Relaxed structures: TiPd3

In TiPd3, one Ti atom in 12 (site 1 of 2) was replaced by Cr, Ru or Pt. All runs used one cell of 48 atoms, in which the atoms and the lattice relaxed.

Cr substituting for Ti (site 1 of 2) in TiPd3 (P63/mmc), 1 in 12, spin-polarized, relaxed in r2SCAN:
{"group": "P-31m", "cell": {"a": 9.544, "c": 8.981}, "sites": [["Cr", "1a", 0, 0, 0], ["Pd", "3f", 0, 0.5, 0], ["Pd", "3g", 0, 0.5, 0.5], ["Pd", "6i", 0.1684, 0.3369, 0], ["Pd", "6j", 0.1668, 0.3336, 0.5], ["Pd", "6k", 0, 0.1664, 0.2511], ["Pd", "12l", 0.1667, 0.5005, 0.2507], ["Ti", "1b", 0, 0, 0.5], ["Ti", "2c", "1/3", "2/3", 0], ["Ti", "2d", "1/3", "2/3", 0.5], ["Ti", "6k", 0, 0.3324, 0.751]]}

Cr substituting for Ti (site 1 of 2) in TiPd3 (P63/mmc), 1 in 12, spin-polarized, relaxed in PBEsol:
{"group": "P-31m", "cell": {"a": 9.477, "c": 8.916}, "sites": [["Cr", "1a", 0, 0, 0], ["Pd", "3f", 0, 0.5, 0], ["Pd", "3g", 0, 0.5, 0.5], ["Pd", "6i", 0.1679, 0.3358, 0], ["Pd", "6j", 0.1666, 0.3333, 0.5], ["Pd", "6k", 0, 0.166, 0.2501], ["Pd", "12l", 0.1665, 0.5, 0.2505], ["Ti", "1b", 0, 0, 0.5], ["Ti", "2c", "1/3", "2/3", 0], ["Ti", "2d", "1/3", "2/3", 0.5], ["Ti", "6k", 0, 0.3327, 0.7508]]}

Cr substituting for Ti (site 1 of 2) in TiPd3 (P63/mmc), 1 in 12, spin-polarized, relaxed in r2SCAN+rVV10:
{"group": "P-31m", "cell": {"a": 9.508, "c": 8.947}, "sites": [["Cr", "1a", 0, 0, 0], ["Pd", "3f", 0, 0.5, 0], ["Pd", "3g", 0, 0.5, 0.5], ["Pd", "6i", 0.1683, 0.3367, 0], ["Pd", "6j", 0.1668, 0.3335, 0.5], ["Pd", "6k", 0, 0.1664, 0.2509], ["Pd", "12l", 0.1666, 0.5004, 0.2507], ["Ti", "1b", 0, 0, 0.5], ["Ti", "2c", "1/3", "2/3", 0], ["Ti", "2d", "1/3", "2/3", 0.5], ["Ti", "6k", 0, 0.3325, 0.7509]]}

Ru substituting for Ti (site 1 of 2) in TiPd3 (P63/mmc), 1 in 12, spin-polarized, relaxed in r2SCAN:
{"group": "P-31m", "cell": {"a": 9.542, "c": 9.0}, "sites": [["Pd", "3f", 0, 0.5, 0], ["Pd", "3g", 0, 0.5, 0.5], ["Pd", "6i", 0.168, 0.3359, 0], ["Pd", "6j", 0.1671, 0.3341, 0.5], ["Pd", "6k", 0, 0.1662, 0.2524], ["Pd", "12l", 0.1667, 0.5004, 0.2506], ["Ru", "1a", 0, 0, 0], ["Ti", "1b", 0, 0, 0.5], ["Ti", "2c", "1/3", "2/3", 0], ["Ti", "2d", "1/3", "2/3", 0.5], ["Ti", "6k", 0, 0.333, 0.7506]]}

Ru substituting for Ti (site 1 of 2) in TiPd3 (P63/mmc), 1 in 12, spin-polarized, relaxed in PBEsol:
{"group": "P-31m", "cell": {"a": 9.476, "c": 8.931}, "sites": [["Pd", "3f", 0, 0.5, 0], ["Pd", "3g", 0, 0.5, 0.5], ["Pd", "6i", 0.1675, 0.3351, 0], ["Pd", "6j", 0.1668, 0.3335, 0.5], ["Pd", "6k", 0, 0.1655, 0.2513], ["Pd", "12l", 0.1665, 0.4999, 0.2505], ["Ru", "1a", 0, 0, 0], ["Ti", "1b", 0, 0, 0.5], ["Ti", "2c", "1/3", "2/3", 0], ["Ti", "2d", "1/3", "2/3", 0.5], ["Ti", "6k", 0, 0.3333, 0.7504]]}

Ru substituting for Ti (site 1 of 2) in TiPd3 (P63/mmc), 1 in 12, spin-polarized, relaxed in r2SCAN+rVV10:
{"group": "P-31m", "cell": {"a": 9.506, "c": 8.965}, "sites": [["Pd", "3f", 0, 0.5, 0], ["Pd", "3g", 0, 0.5, 0.5], ["Pd", "6i", 0.1679, 0.3358, 0], ["Pd", "6j", 0.167, 0.3341, 0.5], ["Pd", "6k", 0, 0.1663, 0.2523], ["Pd", "12l", 0.1667, 0.5003, 0.2506], ["Ru", "1a", 0, 0, 0], ["Ti", "1b", 0, 0, 0.5], ["Ti", "2c", "1/3", "2/3", 0], ["Ti", "2d", "1/3", "2/3", 0.5], ["Ti", "6k", 0, 0.333, 0.7505]]}

Pt substituting for Ti (site 1 of 2) in TiPd3 (P63/mmc), 1 in 12, relaxed in r2SCAN:
{"group": "P-31m", "cell": {"a": 9.55, "c": 8.989}, "sites": [["Pd", "3f", 0, 0.5, 0], ["Pd", "3g", 0, 0.5, 0.5], ["Pd", "6i", 0.1695, 0.3391, 0], ["Pd", "6j", 0.1669, 0.3338, 0.5], ["Pd", "6k", 0, 0.1656, 0.2525], ["Pd", "12l", 0.1667, 0.5006, 0.2512], ["Pt", "1a", 0, 0, 0], ["Ti", "1b", 0, 0, 0.5], ["Ti", "2c", "1/3", "2/3", 0], ["Ti", "2d", "1/3", "2/3", 0.5], ["Ti", "6k", 0, 0.3335, 0.7507]]}

Pt substituting for Ti (site 1 of 2) in TiPd3 (P63/mmc), 1 in 12, relaxed in PBEsol:
{"group": "P-31m", "cell": {"a": 9.486, "c": 8.927}, "sites": [["Pd", "3f", 0, 0.5, 0], ["Pd", "3g", 0, 0.5, 0.5], ["Pd", "6i", 0.1693, 0.3386, 0], ["Pd", "6j", 0.1668, 0.3337, 0.5], ["Pd", "6k", 0, 0.1658, 0.2521], ["Pd", "12l", 0.1665, 0.5002, 0.2511], ["Pt", "1a", 0, 0, 0], ["Ti", "1b", 0, 0, 0.5], ["Ti", "2c", "1/3", "2/3", 0], ["Ti", "2d", "1/3", "2/3", 0.5], ["Ti", "6k", 0, 0.3334, 0.7507]]}

Pt substituting for Ti (site 1 of 2) in TiPd3 (P63/mmc), 1 in 12, relaxed in r2SCAN+rVV10:
{"group": "P-31m", "cell": {"a": 9.514, "c": 8.955}, "sites": [["Pd", "3f", 0, 0.5, 0], ["Pd", "3g", 0, 0.5, 0.5], ["Pd", "6i", 0.1694, 0.3388, 0], ["Pd", "6j", 0.1669, 0.3337, 0.5], ["Pd", "6k", 0, 0.1657, 0.2523], ["Pd", "12l", 0.1666, 0.5005, 0.2512], ["Pt", "1a", 0, 0, 0], ["Ti", "1b", 0, 0, 0.5], ["Ti", "2c", "1/3", "2/3", 0], ["Ti", "2d", "1/3", "2/3", 0.5], ["Ti", "6k", 0, 0.3334, 0.7507]]}

Pt substituting for Ti (site 1 of 2) in TiPd3 (P63/mmc), 1 in 12, relaxed in HSE06:
{"group": "P-31m", "cell": {"a": 9.533, "c": 8.975}, "sites": [["Pd", "3f", 0, 0.5, 0], ["Pd", "3g", 0, 0.5, 0.5], ["Pd", "6i", 0.1698, 0.3397, 0], ["Pd", "6j", 0.1671, 0.3342, 0.5], ["Pd", "6k", 0, 0.1657, 0.2532], ["Pd", "12l", 0.1668, 0.501, 0.2514], ["Pt", "1a", 0, 0, 0], ["Ti", "1b", 0, 0, 0.5], ["Ti", "2c", "1/3", "2/3", 0], ["Ti", "2d", "1/3", "2/3", 0.5], ["Ti", "6k", 0, 0.3327, 0.751]]}
